Relaxed structures: MgSiN2

The amount of Al in MgSiN2 was varied, by putting it in place of one Si atom in cells of 32 and 16 atoms. In each cell the atoms and the lattice relaxed.

Al substituting for Si in MgSiN2 (I-42d), 12.5% Al, spin-polarized, relaxed in PBEsol (VASP):
{"group": "I-4", "cell": {"a": 6.528, "c": 16.175}, "sites": [["Al", "2d", 0, 0.5, 0.75], ["Mg", "4e", 0, 0, 0.2501], ["Mg", "4f", 0, 0.5, 0.5041], ["Mg", "8g", 0.2484, 0.7486, 0.376], ["N", "8g", 0.0299, 0.2236, 0.4406], ["N", "8g", 0.0304, 0.7316, 0.6827], ["N", "8g", 0.0313, 0.7174, 0.1871], ["N", "8g", 0.0329, 0.2162, 0.9371], ["Si", "2a", 0, 0, 0], ["Si", "2b", 0, 0, 0.5], ["Si", "2c", 0, 0.5, 0.25], ["Si", "8g", 0.2458, 0.2504, 0.3759]]}

Al substituting for Si in MgSiN2 (I-42d), 25% Al, spin-polarized, relaxed in PBEsol (VASP):
16
Lattice="-2.3138 -2.3173 -4.0656 -2.3138 -2.3173 4.0656 -4.6379 4.6449 0" pbc="T T T"
N -5.567 1.094 -3.12
N -3.762 -1.159 -3.02
Si -4.63 -2.315 -2.01
Mg -6.949 0.008 -2.014
N -3.475 -3.171 -0.993
N -5.785 -1.458 -0.993
N -3.41 1.378 -1.001
N -5.86 3.272 -1.001
Si -2.31 -2.286 0
Mg -4.621 0.006 0.001
Mg -0.012 -0.001 0.001
Si -2.323 2.291 0
N -6.018 1.239 0.945
N -3.184 -1.154 1.046
Mg -4.63 -2.315 2.015
Al -6.949 0.008 2.013
